PtAuNi2Si4 (Pm)

PtAuNi2Si4 was built from PtPdNi2Si4 (Pm; itself made from PtSi by substitution) by replacing Pd by Au.

PBEsol: plane-wave DFT (VASP), gave the structure
SevenNet-0: machine-learned potential, relaxed for itself

Computing times, on virtual CPUs of a shared server
Method | k-points | One run
PBEsol (VASP) | 7×10×6 | 2.1 min on 2 CPUs
r2SCAN (VASP) | 7×10×6 | 2.8 min on 8 CPUs
SevenNet-0 | n/a | under 1 s on 1 CPU
One run is the wall time to compute the 8-atom cell from scratch, at fixed geometry with those k-points, plus any analysis of its bands, orbitals and charges, which differs between methods.

The density of states is a broadened average over interpolated bands, and can be 20% or more from the value at the Fermi level itself. The properties listed below are for a state with no moment on Ni.

The crystal is monoclinic (Pm). Its primitive cell in extended XYZ format, in Å:
8
Lattice="0 5.4415 -0.0223 3.5083 0 0 0 0.027 -5.8014" pbc="T T T"
Si 0 3.644 -0.496
Si 1.754 1.896 -5.313
Si 0 0.941 -2.37
Si 1.754 4.468 -3.328
Ni 0 2.746 -4.028
Ni 1.754 5.435 -1.149
Au 0 0.085 -4.763
Pt 1.754 2.66 -1.846

Formation energy (eV/atom): PBEsol gives −0.410, SevenNet-0 gives −0.374
Volume per atom (Å³): PBEsol gives 13.84, SevenNet-0 gives 14.26
Bulk modulus (GPa): SevenNet-0 gives 135
Density of states at E_F (states/eV per atom): PBEsol gives 0.38

It has no band gap in PBEsol.

At 0 K, SevenNet-0 finds no imaginary vibration in a supercell of 32 atoms.